Crystal record: PbCd4Se2Te3 (I-4m2)

The starting structure is that of CdTe (F-43m), with 2/5 of the Te replaced by Se and 1/5 of the Cd replaced by Pb in one ordered arrangement.

We optimised the atoms and lattice with plane-wave r2SCAN in VASP, keeping the symmetry. We then ran the hybrid HSE06 (VASP) on the result. For comparison we relaxed it with PBEsol (VASP).

Computing times, on virtual CPUs of a shared Intel Xeon server
Method | k-points | One run
r2SCAN (VASP) | 7×7×7 | 3.5 min on 16 CPUs
PBEsol (VASP) | 7×7×7 | 3.1 min on 4 CPUs
TPSS (VASP) | 7×7×7 | 43 min on 2 CPUs
MS0 (VASP) | 7×7×7 | 3.4 min on 4 CPUs
HSE06 (VASP) | 4×4×4 | 31 min on 16 CPUs
One run is the wall time to compute the 10-atom cell from scratch, at fixed geometry with those k-points, plus any analysis of its bands, orbitals and charges, which differs between methods.

A machine-learned potential finds that this structure, once disturbed, distorts and gains at least 20 meV per atom. Spin-orbit coupling is left out of the properties listed below, though the crystal holds Pb and Te.

The crystal is tetragonal (I-4m2). Its primitive cell in POSCAR format:
PbCd4Se2Te3
1.0
0 -4.5672 0
-4.5672 0 0
2.2836 -2.2836 -16.6796
Se Cd Te Pb
2 4 3 1
Direct
0.8428 0.6572 0.3143
0.6572 0.8428 0.6857
0.7002 0.2998 0.5996
0.1142 0.8858 0.7717
0.8858 0.1142 0.2283
0.2998 0.7002 0.4004
0.0641 0.4359 0.8719
0.4359 0.0641 0.1281
0.25 0.25 0.5
0.5 0.5 0

Cd has 2 Se at 2.70 and 2 Te at 2.82 to 2.83 Å.

At 0 K, the machine-learned potential PET-OMat-S finds a vibration that is very soft or unstable.

Property | r2SCAN | HSE06 | PBEsol
Band gap (eV) | 1.08 | 1.38 | 0.69
Formation energy (eV/atom) | −0.546 | n/a | −0.362
Volume per atom (Å³) | 34.79 | n/a | 33.83
Harmonic-mean electron mass (m_e) | 0.205 | n/a | 0.160
Harmonic-mean hole mass (m_e) | 1.01 | n/a | 0.92

In r2SCAN the gap is indirect; the valence edge is mainly Te p.